Relaxed structures: Zr3SSe3Te2

Biaxial strain was applied to Zr3SSe3Te2 in the (0001) plane. Positive strain is tensile. The atoms and the rest of the lattice relaxed, so that the only stress is the imposed one.

Zr3SSe3Te2 (P3m1), relaxed in rev-vdW-DF2 (Quantum ESPRESSO):
{"group": "P3m1", "cell": {"a": 3.804, "c": 19.05}, "sites": [["S", "1b", "1/3", "2/3", 0.7443], ["Se", "1b", "1/3", "2/3", 0.0868], ["Se", "1c", "2/3", "1/3", 0.2447], ["Se", "1c", "2/3", "1/3", 0.5886], ["Te", "1b", "1/3", "2/3", 0.4244], ["Te", "1c", "2/3", "1/3", 0.9072], ["Zr", "1a", 0, 0, 0.0073], ["Zr", "1a", 0, 0, 0.3243], ["Zr", "1a", 0, 0, 0.6724]]}

Zr3SSe3Te2 (P3m1), relaxed in vdW-DF-cx (SIESTA):
{"group": "P3m1", "cell": {"a": 3.769, "c": 18.747}, "sites": [["S", "1b", "1/3", "2/3", 0.7464], ["Se", "1b", "1/3", "2/3", 0.0887], ["Se", "1c", "2/3", "1/3", 0.2426], ["Se", "1c", "2/3", "1/3", 0.5866], ["Te", "1b", "1/3", "2/3", 0.4273], ["Te", "1c", "2/3", "1/3", 0.9042], ["Zr", "1a", 0, 0, 0.0066], ["Zr", "1a", 0, 0, 0.3248], ["Zr", "1a", 0, 0, 0.6728]]}

Zr3SSe3Te2 (P3m1), -2.4% biaxial strain in the (0001) plane, relaxed in r2SCAN+D3(BJ) (VASP):
{"group": "P3m1", "cell": {"a": 3.729, "c": 19.269}, "sites": [["S", "1b", "1/3", "2/3", 0.7447], ["Se", "1b", "1/3", "2/3", 0.0879], ["Se", "1c", "2/3", "1/3", 0.2436], ["Se", "1c", "2/3", "1/3", 0.5884], ["Te", "1b", "1/3", "2/3", 0.4239], ["Te", "1c", "2/3", "1/3", 0.9076], ["Zr", "1a", 0, 0, 0.0076], ["Zr", "1a", 0, 0, 0.324], ["Zr", "1a", 0, 0, 0.6723]]}

Zr3SSe3Te2 (P3m1), -2.4% biaxial strain in the (0001) plane, relaxed in rev-vdW-DF2 (Quantum ESPRESSO):
{"group": "P3m1", "cell": {"a": 3.713, "c": 19.293}, "sites": [["S", "1b", "1/3", "2/3", 0.746], ["Se", "1b", "1/3", "2/3", 0.0886], ["Se", "1c", "2/3", "1/3", 0.2427], ["Se", "1c", "2/3", "1/3", 0.5876], ["Te", "1b", "1/3", "2/3", 0.4253], ["Te", "1c", "2/3", "1/3", 0.906], ["Zr", "1a", 0, 0, 0.0074], ["Zr", "1a", 0, 0, 0.3239], ["Zr", "1a", 0, 0, 0.6724]]}

Zr3SSe3Te2 (P3m1), -2.4% biaxial strain in the (0001) plane, relaxed in vdW-DF-cx (SIESTA):
{"group": "P3m1", "cell": {"a": 3.678, "c": 19.025}, "sites": [["S", "1b", "1/3", "2/3", 0.7478], ["Se", "1b", "1/3", "2/3", 0.0904], ["Se", "1c", "2/3", "1/3", 0.2409], ["Se", "1c", "2/3", "1/3", 0.5857], ["Te", "1b", "1/3", "2/3", 0.4283], ["Te", "1c", "2/3", "1/3", 0.903], ["Zr", "1a", 0, 0, 0.0068], ["Zr", "1a", 0, 0, 0.3246], ["Zr", "1a", 0, 0, 0.6727]]}

Zr3SSe3Te2 (P3m1), -1.2% biaxial strain in the (0001) plane, relaxed in r2SCAN+D3(BJ) (VASP):
{"group": "P3m1", "cell": {"a": 3.775, "c": 19.159}, "sites": [["S", "1b", "1/3", "2/3", 0.7438], ["Se", "1b", "1/3", "2/3", 0.0871], ["Se", "1c", "2/3", "1/3", 0.2446], ["Se", "1c", "2/3", "1/3", 0.5889], ["Te", "1b", "1/3", "2/3", 0.4235], ["Te", "1c", "2/3", "1/3", 0.9081], ["Zr", "1a", 0, 0, 0.0075], ["Zr", "1a", 0, 0, 0.3241], ["Zr", "1a", 0, 0, 0.6724]]}

Zr3SSe3Te2 (P3m1), -1.2% biaxial strain in the (0001) plane, relaxed in rev-vdW-DF2 (Quantum ESPRESSO):
{"group": "P3m1", "cell": {"a": 3.758, "c": 19.168}, "sites": [["S", "1b", "1/3", "2/3", 0.7453], ["Se", "1b", "1/3", "2/3", 0.0877], ["Se", "1c", "2/3", "1/3", 0.2437], ["Se", "1c", "2/3", "1/3", 0.5881], ["Te", "1b", "1/3", "2/3", 0.4247], ["Te", "1c", "2/3", "1/3", 0.9067], ["Zr", "1a", 0, 0, 0.0074], ["Zr", "1a", 0, 0, 0.324], ["Zr", "1a", 0, 0, 0.6724]]}

Zr3SSe3Te2 (P3m1), -1.2% biaxial strain in the (0001) plane, relaxed in vdW-DF-cx (SIESTA):
{"group": "P3m1", "cell": {"a": 3.724, "c": 18.88}, "sites": [["S", "1b", "1/3", "2/3", 0.7469], ["Se", "1b", "1/3", "2/3", 0.0901], ["Se", "1c", "2/3", "1/3", 0.2414], ["Se", "1c", "2/3", "1/3", 0.5858], ["Te", "1b", "1/3", "2/3", 0.4276], ["Te", "1c", "2/3", "1/3", 0.904], ["Zr", "1a", 0, 0, 0.0072], ["Zr", "1a", 0, 0, 0.3244], ["Zr", "1a", 0, 0, 0.6725]]}

Zr3SSe3Te2 (P3m1), +1.2% biaxial strain in the (0001) plane, relaxed in r2SCAN+D3(BJ) (VASP):
{"group": "P3m1", "cell": {"a": 3.867, "c": 18.929}, "sites": [["S", "1b", "1/3", "2/3", 0.7422], ["Se", "1b", "1/3", "2/3", 0.0856], ["Se", "1c", "2/3", "1/3", 0.2461], ["Se", "1c", "2/3", "1/3", 0.5901], ["Te", "1b", "1/3", "2/3", 0.4228], ["Te", "1c", "2/3", "1/3", 0.9089], ["Zr", "1a", 0, 0, 0.0075], ["Zr", "1a", 0, 0, 0.3242], ["Zr", "1a", 0, 0, 0.6725]]}

Zr3SSe3Te2 (P3m1), +1.2% biaxial strain in the (0001) plane, relaxed in rev-vdW-DF2 (Quantum ESPRESSO):
{"group": "P3m1", "cell": {"a": 3.85, "c": 18.943}, "sites": [["S", "1b", "1/3", "2/3", 0.7435], ["Se", "1b", "1/3", "2/3", 0.0859], ["Se", "1c", "2/3", "1/3", 0.2457], ["Se", "1c", "2/3", "1/3", 0.5892], ["Te", "1b", "1/3", "2/3", 0.4241], ["Te", "1c", "2/3", "1/3", 0.9076], ["Zr", "1a", 0, 0, 0.0072], ["Zr", "1a", 0, 0, 0.3245], ["Zr", "1a", 0, 0, 0.6724]]}

Zr3SSe3Te2 (P3m1), +1.2% biaxial strain in the (0001) plane, relaxed in vdW-DF-cx (SIESTA):
{"group": "P3m1", "cell": {"a": 3.814, "c": 18.641}, "sites": [["S", "1b", "1/3", "2/3", 0.7455], ["Se", "1b", "1/3", "2/3", 0.0878], ["Se", "1c", "2/3", "1/3", 0.2436], ["Se", "1c", "2/3", "1/3", 0.5873], ["Te", "1b", "1/3", "2/3", 0.4267], ["Te", "1c", "2/3", "1/3", 0.9046], ["Zr", "1a", 0, 0, 0.0066], ["Zr", "1a", 0, 0, 0.3249], ["Zr", "1a", 0, 0, 0.6729]]}

Zr3SSe3Te2 (P3m1), +2.4% biaxial strain in the (0001) plane, relaxed in r2SCAN+D3(BJ) (VASP):
{"group": "P3m1", "cell": {"a": 3.913, "c": 18.797}, "sites": [["S", "1b", "1/3", "2/3", 0.7414], ["Se", "1b", "1/3", "2/3", 0.0848], ["Se", "1c", "2/3", "1/3", 0.247], ["Se", "1c", "2/3", "1/3", 0.5907], ["Te", "1b", "1/3", "2/3", 0.4225], ["Te", "1c", "2/3", "1/3", 0.9093], ["Zr", "1a", 0, 0, 0.0074], ["Zr", "1a", 0, 0, 0.3244], ["Zr", "1a", 0, 0, 0.6726]]}

Zr3SSe3Te2 (P3m1), +2.4% biaxial strain in the (0001) plane, relaxed in rev-vdW-DF2 (Quantum ESPRESSO):
{"group": "P3m1", "cell": {"a": 3.895, "c": 18.827}, "sites": [["S", "1b", "1/3", "2/3", 0.7426], ["Se", "1b", "1/3", "2/3", 0.0852], ["Se", "1c", "2/3", "1/3", 0.2465], ["Se", "1c", "2/3", "1/3", 0.5897], ["Te", "1b", "1/3", "2/3", 0.4238], ["Te", "1c", "2/3", "1/3", 0.908], ["Zr", "1a", 0, 0, 0.0073], ["Zr", "1a", 0, 0, 0.3245], ["Zr", "1a", 0, 0, 0.6725]]}

Zr3SSe3Te2 (P3m1), +2.4% biaxial strain in the (0001) plane, relaxed in vdW-DF-cx (SIESTA):
{"group": "P3m1", "cell": {"a": 3.859, "c": 18.534}, "sites": [["S", "1b", "1/3", "2/3", 0.7444], ["Se", "1b", "1/3", "2/3", 0.0872], ["Se", "1c", "2/3", "1/3", 0.2445], ["Se", "1c", "2/3", "1/3", 0.5877], ["Te", "1b", "1/3", "2/3", 0.4264], ["Te", "1c", "2/3", "1/3", 0.9052], ["Zr", "1a", 0, 0, 0.0068], ["Zr", "1a", 0, 0, 0.3249], ["Zr", "1a", 0, 0, 0.6728]]}

Zr3SSe3Te2 (P3m1), +2.4% biaxial strain in the (0001) plane, other dimensions held, relaxed in r2SCAN+D3(BJ) (VASP):
{"group": "P3m1", "cell": {"a": 3.913, "c": 19.052}, "sites": [["S", "1b", "1/3", "2/3", 0.7405], ["Se", "1b", "1/3", "2/3", 0.084], ["Se", "1c", "2/3", "1/3", 0.2478], ["Se", "1c", "2/3", "1/3", 0.5915], ["Te", "1b", "1/3", "2/3", 0.4213], ["Te", "1c", "2/3", "1/3", 0.9105], ["Zr", "1a", 0, 0, 0.0076], ["Zr", "1a", 0, 0, 0.3243], ["Zr", "1a", 0, 0, 0.6725]]}

Zr3SSe3Te2 (P3m1), +2.4% biaxial strain in the (0001) plane, other dimensions held, relaxed in rev-vdW-DF2 (Quantum ESPRESSO):
{"group": "P3m1", "cell": {"a": 3.895, "c": 19.051}, "sites": [["S", "1b", "1/3", "2/3", 0.7418], ["Se", "1b", "1/3", "2/3", 0.0845], ["Se", "1c", "2/3", "1/3", 0.2473], ["Se", "1c", "2/3", "1/3", 0.5906], ["Te", "1b", "1/3", "2/3", 0.4227], ["Te", "1c", "2/3", "1/3", 0.909], ["Zr", "1a", 0, 0, 0.0074], ["Zr", "1a", 0, 0, 0.3244], ["Zr", "1a", 0, 0, 0.6724]]}

Zr3SSe3Te2 (P3m1), +2.4% biaxial strain in the (0001) plane, other dimensions held, relaxed in vdW-DF-cx (SIESTA):
{"group": "P3m1", "cell": {"a": 3.859, "c": 18.746}, "sites": [["S", "1b", "1/3", "2/3", 0.7437], ["Se", "1b", "1/3", "2/3", 0.0863], ["Se", "1c", "2/3", "1/3", 0.2454], ["Se", "1c", "2/3", "1/3", 0.5884], ["Te", "1b", "1/3", "2/3", 0.4256], ["Te", "1c", "2/3", "1/3", 0.9061], ["Zr", "1a", 0, 0, 0.0067], ["Zr", "1a", 0, 0, 0.325], ["Zr", "1a", 0, 0, 0.6727]]}
